Computed properties of Pd8Au2Te (C2/m)

The starting structure is a calculated one from the Alexandria database (agm005846536).

How was it computed?
r2SCAN: meta-GGA DFT (our DFT code), gave the structure
HSE06: hybrid DFT (our DFT code), at the r2SCAN geometry
PBEsol: plane-wave DFT (our DFT code), relaxed for itself
PET-MAD-S 1.6: machine-learned potential, relaxed for itself

Computing times, on virtual CPUs of a shared AMD EPYC server
Method | k-points | One run
r2SCAN (our DFT code) | 9×9×6 | 2.3 min on 2 CPUs
r2SCAN (VASP) | 9×9×6 | not given
PBEsol (our DFT code) | 9×9×6 | 70 s on 2 CPUs
MGGAC (VASP) | 9×9×6 | not given
r2SCAN+SOC (our DFT code) | 9×9×6 | 88 s on 8 CPUs
HSE06 (our DFT code) | 9×9×6 | 71 s on 16 CPUs
HSE12s (our DFT code) | 9×9×6 | 70 s on 16 CPUs
PET-MAD-S 1.6 | n/a | under 1 s on 1 CPU
PBEsol+DMFT (w2dynamics) | 8×6×8 | not given
One run is the wall time to compute the 11-atom cell from scratch, at fixed geometry with those k-points, plus any analysis of its bands, orbitals and charges, which differs between methods. DMFT's k-points and times are for primitive cells, which can have fewer atoms, and one run covers its bands and all the iterations of its loop.

HSE06 tends to make a metal's bands too wide and its moments too large, so a GGA is often nearer to measurement. The density of states is a broadened average over interpolated bands, and can be 20% or more from the value at the Fermi level itself.

Where are the atoms?
data_Pd8Au2Te
_symmetry_space_group_name_H-M 'C2/m'
_symmetry_Int_Tables_number 12
_cell_length_a 14.282
_cell_length_b 4.118
_cell_length_c 6.123
_cell_angle_alpha 90
_cell_angle_beta 103.41
_cell_angle_gamma 90
loop_
_atom_site_label
_atom_site_fract_x
_atom_site_fract_y
_atom_site_fract_z
Pd1 0.0899 0 0.4514
Pd2 0.8221 0 0.0913
Pd3 0.6421 0 0.1845
Pd4 0.4578 0 0.2705
Te1 0 0 0
Au1 0.2753 0 0.3595

What is known of its stability?
At 0 K, PBEsol finds no imaginary vibration at the zone centre.

What does the calculation predict?
Property | r2SCAN | HSE06 | PBEsol | PET-MAD-S 1.6
Formation energy (eV/atom) | −0.155 | n/a | −0.152 | −0.136
Volume per atom (Å³) | 15.92 | n/a | 15.49 | 15.97
Bulk modulus (GPa) | n/a | n/a | 185 | 149
Density of states within 0.4 eV of E_F (states/eV per atom) | 0.79 | 0.47 | 0.91 | n/a
Shear modulus (GPa) | n/a | n/a | 39 | 34
Debye temperature from elasticity (K) | n/a | n/a | 231 | 217

It has no band gap in r2SCAN, and the states at the Fermi level are mainly Pd d. It has none in HSE06 or HSE12s either. Dynamical mean-field theory (PBEsol+DMFT in w2dynamics; U = 5.1 eV and J = 0.7 eV on Pd d; a static U of 2 eV on Te p) describes the paramagnet at 600 K. Such results depend on U and J, and some true Mott insulators stay metals. The paramagnet is a Fermi liquid. It has a mass enhancement of 1.1 and no large unscreened d moment.